Relaxed structures: RbNbCl6

The amount of Cs in RbNbCl6 was varied, by putting it in place of one Rb atom in cells of 64 and 32 atoms. In each cell the atoms and the lattice relaxed.

RbNbCl6 (R-3m), relaxed in r2SCAN:
{"group": "R-3m", "cell": {"a": 9.66, "c": 8.71}, "sites": [["Cl", "18h", 0.1032, 0.5516, 0.3245], ["Nb", "3b", 0, 0, 0.5], ["Rb", "3a", 0, 0, 0]]}

RbNbCl6 (R-3m), relaxed in revPBE0+SOC (doubtful: it relaxed to a cell whose proportions differ from the given one's by over 8%):
{"group": "R-3m", "cell": {"a": 11.28, "c": 8.638}, "sites": [["Cl", "18h", 0.0985, 0.197, 0.6587], ["Nb", "3b", 0, 0, 0.5], ["Rb", "3a", 0, 0, 0]]}

Cs substituting for Rb in RbNbCl6 (R-3m), 12.5% Cs, relaxed in HSE06:
{"group": "R-3m", "cell": {"a": 20.003, "c": 17.592}, "sites": [["Cl", "18h", 0.0553, 0.1106, 0.3329], ["Cl", "18h", 0.0554, 0.1109, 0.8222], ["Cl", "18h", 0.1097, 0.5549, 0.6698], ["Cl", "18h", 0.1105, 0.5553, 0.1734], ["Cl", "36i", 0.0555, 0.4449, 0.8261], ["Cl", "36i", 0.0558, 0.2775, 0.6624], ["Cs", "3a", 0, 0, 0], ["Nb", "6c", 0, 0, 0.2549], ["Nb", "18h", 0.0004, 0.5002, 0.2514], ["Rb", "3b", 0, 0, 0.5], ["Rb", "9d", 0, 0.5, 0.5], ["Rb", "9e", 0, 0.5, 0]]}

Cs substituting for Rb in RbNbCl6 (R-3m), 12.5% Cs, relaxed in PBEsol:
{"group": "R-3m", "cell": {"a": 19.254, "c": 17.276}, "sites": [["Cl", "18h", 0.0574, 0.1149, 0.3331], ["Cl", "18h", 0.0576, 0.1152, 0.8248], ["Cl", "18h", 0.1092, 0.2183, 0.505], ["Cl", "18h", 0.1099, 0.2197, 0.0018], ["Cl", "36i", 0.0512, 0.2751, 0.6633], ["Cl", "36i", 0.0518, 0.2757, 0.161], ["Cs", "3a", 0, 0, 0], ["Nb", "6c", 0, 0, 0.2537], ["Nb", "18h", 0.0005, 0.5003, 0.2511], ["Rb", "3b", 0, 0, 0.5], ["Rb", "9d", 0, 0.5, 0.5], ["Rb", "9e", 0, 0.5, 0]]}

Cs substituting for Rb in RbNbCl6 (R-3m), 12.5% Cs, relaxed in r2SCAN:
{"group": "R-3m", "cell": {"a": 19.352, "c": 17.49}, "sites": [["Cl", "18h", 0.0574, 0.1148, 0.3332], ["Cl", "18h", 0.0576, 0.1153, 0.8234], ["Cl", "18h", 0.1091, 0.2182, 0.5061], ["Cl", "18h", 0.1101, 0.2201, 0.0015], ["Cl", "36i", 0.0511, 0.2748, 0.6634], ["Cl", "36i", 0.0519, 0.2759, 0.1598], ["Cs", "3a", 0, 0, 0], ["Nb", "6c", 0, 0, 0.2544], ["Nb", "18h", 0.0008, 0.5004, 0.2517], ["Rb", "3b", 0, 0, 0.5], ["Rb", "9d", 0, 0.5, 0.5], ["Rb", "9e", 0, 0.5, 0]]}

Cs substituting for Rb in RbNbCl6 (R-3m), 12.5% Cs, relaxed in revPBE0+SOC (doubtful: it relaxed to a cell whose proportions differ from the given one's by over 8%):
{"group": "R-3m", "cell": {"a": 22.291, "c": 17.455}, "sites": [["Cl", "18h", 0.0499, 0.0997, 0.335], ["Cl", "18h", 0.05, 0.1, 0.8216], ["Cl", "18h", 0.0977, 0.5489, 0.1715], ["Cl", "18h", 0.1013, 0.5507, 0.6709], ["Cl", "36i", 0.0481, 0.4493, 0.3286], ["Cl", "36i", 0.0518, 0.4512, 0.8285], ["Cs", "3a", 0, 0, 0], ["Nb", "6c", 0, 0, 0.2561], ["Nb", "18h", 0.0018, 0.5009, 0.7499], ["Rb", "3b", 0, 0, 0.5], ["Rb", "9d", 0, 0.5, 0.5], ["Rb", "9e", 0, 0.5, 0]]}

Cs substituting for Rb in RbNbCl6 (R-3m), 25% Cs, relaxed in HSE06:
{"group": "R-3m", "cell": {"a": 10.01, "c": 35.357}, "sites": [["Cl", "18h", 0.1103, 0.2207, 0.6652], ["Cl", "18h", 0.1105, 0.2209, 0.1668], ["Cl", "18h", 0.1105, 0.2209, 0.4123], ["Cl", "18h", 0.1107, 0.2214, 0.9105], ["Cs", "3a", 0, 0, 0], ["Nb", "6c", 0, 0, 0.1279], ["Nb", "6c", 0, 0, 0.3738], ["Rb", "3b", 0, 0, 0.5], ["Rb", "6c", 0, 0, 0.2505]]}

Cs substituting for Rb in RbNbCl6 (R-3m), 25% Cs, relaxed in PBEsol:
{"group": "R-3m", "cell": {"a": 9.64, "c": 34.663}, "sites": [["Cl", "18h", 0.1033, 0.5516, 0.5782], ["Cl", "18h", 0.1037, 0.5519, 0.0794], ["Cl", "18h", 0.1039, 0.5519, 0.8339], ["Cl", "18h", 0.1044, 0.5522, 0.3329], ["Cs", "3a", 0, 0, 0], ["Nb", "6c", 0, 0, 0.1276], ["Nb", "6c", 0, 0, 0.3736], ["Rb", "3b", 0, 0, 0.5], ["Rb", "6c", 0, 0, 0.2504]]}

Cs substituting for Rb in RbNbCl6 (R-3m), 25% Cs, relaxed in r2SCAN:
{"group": "R-3m", "cell": {"a": 9.694, "c": 35.103}, "sites": [["Cl", "18h", 0.1033, 0.5516, 0.5776], ["Cl", "18h", 0.1039, 0.5519, 0.079], ["Cl", "18h", 0.104, 0.552, 0.8338], ["Cl", "18h", 0.1047, 0.5523, 0.3328], ["Cs", "3a", 0, 0, 0], ["Nb", "6c", 0, 0, 0.1278], ["Nb", "6c", 0, 0, 0.3734], ["Rb", "3b", 0, 0, 0.5], ["Rb", "6c", 0, 0, 0.2504]]}

Cs substituting for Rb in RbNbCl6 (R-3m), 25% Cs, relaxed in revPBE0+SOC (doubtful: it relaxed to a cell whose proportions differ from the given one's by over 8%):
{"group": "R-3m", "cell": {"a": 11.132, "c": 35.16}, "sites": [["Cl", "18h", 0.0997, 0.1995, 0.4137], ["Cl", "18h", 0.0998, 0.1995, 0.1675], ["Cl", "18h", 0.0998, 0.1996, 0.6644], ["Cl", "18h", 0.1, 0.2, 0.9104], ["Cs", "3a", 0, 0, 0], ["Nb", "6c", 0, 0, 0.1283], ["Nb", "6c", 0, 0, 0.3748], ["Rb", "3b", 0, 0, 0.5], ["Rb", "6c", 0, 0, 0.2511]]}
